Relaxed structures: Mn6Co5Ge

Films of Mn6Co5Ge with (010) faces were cut to different thicknesses. Each has the bulk's composition, and bare surfaces. Indices refer to the conventional cell of the ordered crystal (Cmmm). The in-plane lattice was held at the bulk's, and all atoms relaxed.

Mn6Co5Ge (Cmmm), spin-polarized, relaxed in r2SCAN:
{"group": "Cmmm", "cell": {"a": 4.088, "b": 12.277, "c": 5.794}, "sites": [["Co", "2b", 0, 0.5, 0], ["Co", "4i", 0, 0.1653, 0], ["Co", "4j", 0, 0.1653, 0.5], ["Ge", "2c", 0, 0.5, 0.5], ["Mn", "4k", 0, 0, 0.2381], ["Mn", "8n", 0, 0.3286, 0.2449]]}

The (010) surface of Mn6Co5Ge (Cmmm), 6.0 Å film, spin-polarized, relaxed in PBEsol:
12
Lattice="5.6993 0 0 0 4.0198 0 0 0 17.0925" pbc="T T F"
Mn 1.413 0 6.464
Mn 4.286 0 6.464
Co 0 2.01 6.67
Co 2.85 2.01 6.741
Co 0 0 8.546
Ge 2.85 0 8.546
Mn 1.371 2.01 8.546
Mn 4.329 2.01 8.546
Co 0 2.01 10.423
Co 2.85 2.01 10.351
Mn 1.413 0 10.628
Mn 4.286 0 10.628

The (010) surface of Mn6Co5Ge (Cmmm), 6.0 Å film, spin-polarized, relaxed in r2SCAN (doubtful):
12
Lattice="5.7974 0 0 0 4.0894 0 0 0 17.0925" pbc="T T F"
Mn 1.417 0 6.465
Mn 4.381 0 6.465
Co 0 2.045 6.478
Co 2.899 2.045 6.499
Co 0 0 8.546
Ge 2.899 0 8.546
Mn 1.403 2.045 8.546
Mn 4.394 2.045 8.546
Mn 1.417 0 10.628
Mn 4.381 0 10.628
Co 0 2.045 10.614
Co 2.899 2.045 10.594

The (010) surface of Mn6Co5Ge (Cmmm), 12.1 Å film, spin-polarized, relaxed in PBEsol:
24
Lattice="5.6993 0 0 0 4.0198 0 0 0 23.1247" pbc="T T F"
Mn 1.404 0 6.452
Mn 4.296 0 6.452
Co 0 2.01 6.7
Co 2.85 2.01 6.756
Ge 2.85 0 8.527
Co 0 0 8.568
Mn 1.38 2.01 8.553
Mn 4.32 2.01 8.553
Mn 1.409 0 10.59
Mn 4.29 0 10.59
Co 0 2.01 10.555
Co 2.85 2.01 10.552
Mn 1.409 2.01 12.535
Mn 4.29 2.01 12.535
Co 0 0 12.57
Co 2.85 0 12.573
Mn 1.38 0 14.572
Mn 4.32 0 14.572
Co 0 2.01 14.557
Ge 2.85 2.01 14.598
Co 0 0 16.424
Co 2.85 0 16.369
Mn 1.404 2.01 16.673
Mn 4.296 2.01 16.673

The (010) surface of Mn6Co5Ge (Cmmm), 12.1 Å film, spin-polarized, relaxed in r2SCAN:
24
Lattice="5.7974 0 0 0 4.0894 0 0 0 23.1247" pbc="T T F"
Co 0 2.045 6.388
Co 2.899 2.045 6.378
Mn 1.446 0 6.462
Mn 4.351 0 6.462
Mn 1.404 2.045 8.446
Mn 4.393 2.045 8.446
Co 0 0 8.488
Ge 2.899 0 8.61
Co 0 2.045 10.504
Co 2.899 2.045 10.51
Mn 1.408 0 10.613
Mn 4.389 0 10.613
Mn 1.408 2.045 12.512
Mn 4.389 2.045 12.512
Co 0 0 12.621
Co 2.899 0 12.615
Ge 2.899 2.045 14.515
Co 0 2.045 14.636
Mn 1.404 0 14.679
Mn 4.393 0 14.679
Co 0 0 16.736
Co 2.899 0 16.746
Mn 1.446 2.045 16.663
Mn 4.351 2.045 16.663

The (010) surface of Mn6Co5Ge (Cmmm), 18.1 Å film, spin-polarized, relaxed in PBEsol:
36
Lattice="5.6993 0 0 0 4.0198 0 0 0 29.1569" pbc="T T F"
Mn 1.403 0 6.453
Mn 4.296 0 6.453
Co 0 2.01 6.703
Co 2.85 2.01 6.756
Ge 2.85 0 8.529
Co 0 0 8.568
Mn 1.38 2.01 8.553
Mn 4.319 2.01 8.553
Mn 1.409 0 10.591
Mn 4.29 0 10.591
Co 0 2.01 10.553
Co 2.85 2.01 10.551
Mn 1.404 2.01 12.532
Mn 4.295 2.01 12.532
Co 0 0 12.576
Co 2.85 0 12.572
Mn 1.387 0 14.578
Mn 4.313 0 14.578
Co 0 2.01 14.578
Ge 2.85 2.01 14.578
Co 0 0 16.581
Co 2.85 0 16.585
Mn 1.404 2.01 16.625
Mn 4.295 2.01 16.625
Mn 1.409 0 18.566
Mn 4.29 0 18.566
Co 0 2.01 18.604
Co 2.85 2.01 18.606
Co 0 0 20.589
Ge 2.85 0 20.628
Mn 1.38 2.01 20.604
Mn 4.319 2.01 20.604
Co 2.85 2.01 22.401
Co 0 2.01 22.454
Mn 1.403 0 22.704
Mn 4.296 0 22.704

The (010) surface of Mn6Co5Ge (Cmmm), 18.1 Å film, spin-polarized, relaxed in r2SCAN:
36
Lattice="5.7974 0 0 0 4.0894 0 0 0 29.1569" pbc="T T F"
Co 0 2.045 6.339
Co 2.899 2.045 6.334
Mn 1.446 0 6.406
Mn 4.351 0 6.406
Co 0 0 8.434
Mn 1.404 2.045 8.395
Mn 4.394 2.045 8.395
Ge 2.899 0 8.55
Co 0 2.045 10.451
Co 2.899 2.045 10.455
Mn 1.411 0 10.553
Mn 4.386 0 10.553
Co 2.899 0 12.548
Mn 1.417 2.045 12.468
Mn 4.381 2.045 12.468
Co 0 0 12.55
Mn 1.379 0 14.578
Mn 4.418 0 14.578
Co 0 2.045 14.578
Ge 2.899 2.045 14.578
Co 0 0 16.606
Co 2.899 0 16.609
Mn 1.417 2.045 16.689
Mn 4.381 2.045 16.689
Mn 1.411 0 18.604
Mn 4.386 0 18.604
Co 0 2.045 18.706
Co 2.899 2.045 18.702
Ge 2.899 0 20.607
Co 0 0 20.723
Mn 1.404 2.045 20.762
Mn 4.394 2.045 20.762
Mn 1.446 0 22.751
Mn 4.351 0 22.751
Co 0 2.045 22.818
Co 2.899 2.045 22.823
